Relaxed structures: Mn2Fe3

Films of Mn2Fe3 with (100) faces were cut to different thicknesses. Each has the bulk's composition, and bare surfaces. Indices refer to the conventional cell of the ordered crystal (C2/m). On the cubic axes of the simpler crystal in which Mn and Fe aren't told apart, (100) is of the type {211}. The in-plane lattice was held at the bulk's, and all atoms relaxed.

Mn2Fe3 (C2/m), relaxed in LDA (VASP):
{"group": "C2/m", "cell": {"a": 7.971, "b": 2.399, "c": 5.888, "beta": 119.44}, "sites": [["Fe", "2a", 0, 0, 0], ["Fe", "4i", 0.0984, 0.5, 0.3962], ["Mn", "4i", 0.1979, 0, 0.7958]]}

The (100) surface of Mn2Fe3 (C2/m), 3.5 Å film, relaxed in LDA (VASP) (doubtful):
5
Lattice="5.8882 0 0 0 2.3996 0 0 0 15.7474" pbc="T T F"
Mn 0.139 1.2 6.731
Fe 4.056 0 7.134
Fe 1.955 1.2 7.874
Fe 5.742 0 8.614
Mn 3.771 1.2 9.017

The (100) surface of Mn2Fe3 (C2/m), 6.9 Å film, relaxed in LDA (VASP) (doubtful):
10
Lattice="5.8882 0 0 0 2.3996 0 0 0 19.2197" pbc="T T F"
Mn 5.847 1.2 6.647
Fe 3.884 0 7.335
Fe 1.935 1.2 7.748
Fe 5.879 0 8.548
Mn 3.954 1.2 9.309
Mn 1.911 0 9.911
Fe 5.875 1.2 10.671
Fe 3.93 0 11.472
Fe 1.981 1.2 11.884
Mn 0.018 0 12.572

The (100) surface of Mn2Fe3 (C2/m), 10.4 Å film, relaxed in LDA (VASP) (doubtful):
15
Lattice="5.8882 0 0 0 2.3996 0 0 0 22.6919" pbc="T T F"
Mn 5.886 1.2 6.664
Fe 3.91 0 7.297
Fe 1.938 1.2 7.793
Fe 5.863 0 8.59
Mn 3.939 1.2 9.257
Mn 1.914 0 9.93
Fe 5.842 1.2 10.712
Fe 3.91 0 11.346
Fe 1.978 1.2 11.98
Mn 0.018 0 12.762
Mn 3.882 1.2 13.434
Fe 1.957 0 14.102
Fe 5.882 1.2 14.899
Fe 3.911 0 15.395
Mn 1.934 1.2 16.028
